Relaxed structures: Hf2MoPd

In Hf2MoPd, every Hf atom was replaced by Ti, Zr or Ta. Each began in the structure of Hf2MoPd, and the atoms and the lattice relaxed within its symmetry.

Hf2MoPd (Fm-3m), relaxed in OFR2 (VASP):
{"group": "Fm-3m", "cell": {"a": 6.537}, "sites": [["Hf", "8c", 0.25, 0.25, 0.25], ["Mo", "4a", 0, 0, 0], ["Pd", "4b", 0, 0, 0.5]]}

Hf2MoPd (Fm-3m), relaxed in MS2 (VASP):
{"group": "Fm-3m", "cell": {"a": 6.535}, "sites": [["Hf", "8c", 0.25, 0.25, 0.25], ["Mo", "4a", 0, 0, 0], ["Pd", "4b", 0, 0, 0.5]]}

Ti2MoPd (Fm-3m), relaxed in OFR2 (VASP):
{"group": "Fm-3m", "cell": {"a": 6.236}, "sites": [["Mo", "4a", 0, 0, 0], ["Pd", "4b", 0, 0, 0.5], ["Ti", "8c", 0.25, 0.25, 0.25]]}

Ti2MoPd (Fm-3m), relaxed in MS2 (VASP):
{"group": "Fm-3m", "cell": {"a": 6.254}, "sites": [["Mo", "4a", 0, 0, 0], ["Pd", "4b", 0, 0, 0.5], ["Ti", "8c", 0.25, 0.25, 0.25]]}

Zr2MoPd (Fm-3m), relaxed in PBEsol (our DFT code):
{"group": "Fm-3m", "cell": {"a": 6.583}, "sites": [["Mo", "4a", 0, 0, 0], ["Pd", "4b", 0, 0, 0.5], ["Zr", "8c", 0.25, 0.25, 0.25]]}

Zr2MoPd (Fm-3m), relaxed in LDA (VASP):
{"group": "Fm-3m", "cell": {"a": 6.538}, "sites": [["Mo", "4a", 0, 0, 0], ["Pd", "4b", 0, 0, 0.5], ["Zr", "8c", 0.25, 0.25, 0.25]]}

Zr2MoPd (Fm-3m), relaxed in OFR2 (VASP):
{"group": "Fm-3m", "cell": {"a": 6.605}, "sites": [["Mo", "4a", 0, 0, 0], ["Pd", "4b", 0, 0, 0.5], ["Zr", "8c", 0.25, 0.25, 0.25]]}

Zr2MoPd (Fm-3m), relaxed in MS2 (VASP):
{"group": "Fm-3m", "cell": {"a": 6.62}, "sites": [["Mo", "4a", 0, 0, 0], ["Pd", "4b", 0, 0, 0.5], ["Zr", "8c", 0.25, 0.25, 0.25]]}

Ta2MoPd (Fm-3m), relaxed in PBEsol (our DFT code):
{"group": "Fm-3m", "cell": {"a": 6.386}, "sites": [["Mo", "4a", 0, 0, 0], ["Pd", "4b", 0, 0, 0.5], ["Ta", "8c", 0.25, 0.25, 0.25]]}

Ta2MoPd (Fm-3m), relaxed in LDA (VASP):
{"group": "Fm-3m", "cell": {"a": 6.349}, "sites": [["Mo", "4a", 0, 0, 0], ["Pd", "4b", 0, 0, 0.5], ["Ta", "8c", 0.25, 0.25, 0.25]]}

Ta2MoPd (Fm-3m), relaxed in OFR2 (VASP):
{"group": "Fm-3m", "cell": {"a": 6.398}, "sites": [["Mo", "4a", 0, 0, 0], ["Pd", "4b", 0, 0, 0.5], ["Ta", "8c", 0.25, 0.25, 0.25]]}

Ta2MoPd (Fm-3m), relaxed in MS2 (VASP):
{"group": "Fm-3m", "cell": {"a": 6.395}, "sites": [["Mo", "4a", 0, 0, 0], ["Pd", "4b", 0, 0, 0.5], ["Ta", "8c", 0.25, 0.25, 0.25]]}

Ta2MoPd (Fm-3m), held on the lattice of Hf2MoPd, relaxed in r2SCAN (our DFT code):
{"group": "Fm-3m", "cell": {"a": 6.584}, "sites": [["Mo", "4a", 0, 0, 0], ["Pd", "4b", 0, 0, 0.5], ["Ta", "8c", 0.25, 0.25, 0.25]]}

Ta2MoPd (Fm-3m), held on the lattice of Hf2MoPd, relaxed in PBEsol (our DFT code):
{"group": "Fm-3m", "cell": {"a": 6.533}, "sites": [["Mo", "4a", 0, 0, 0], ["Pd", "4b", 0, 0, 0.5], ["Ta", "8c", 0.25, 0.25, 0.25]]}

Ta2MoPd (Fm-3m), held on the lattice of Hf2MoPd, relaxed in LDA (VASP):
{"group": "Fm-3m", "cell": {"a": 6.473}, "sites": [["Mo", "4a", 0, 0, 0], ["Pd", "4b", 0, 0, 0.5], ["Ta", "8c", 0.25, 0.25, 0.25]]}

Ta2MoPd (Fm-3m), held on the lattice of Hf2MoPd, relaxed in OFR2 (VASP):
{"group": "Fm-3m", "cell": {"a": 6.537}, "sites": [["Mo", "4a", 0, 0, 0], ["Pd", "4b", 0, 0, 0.5], ["Ta", "8c", 0.25, 0.25, 0.25]]}

Ta2MoPd (Fm-3m), held on the lattice of Hf2MoPd, relaxed in MS2 (VASP):
{"group": "Fm-3m", "cell": {"a": 6.535}, "sites": [["Mo", "4a", 0, 0, 0], ["Pd", "4b", 0, 0, 0.5], ["Ta", "8c", 0.25, 0.25, 0.25]]}
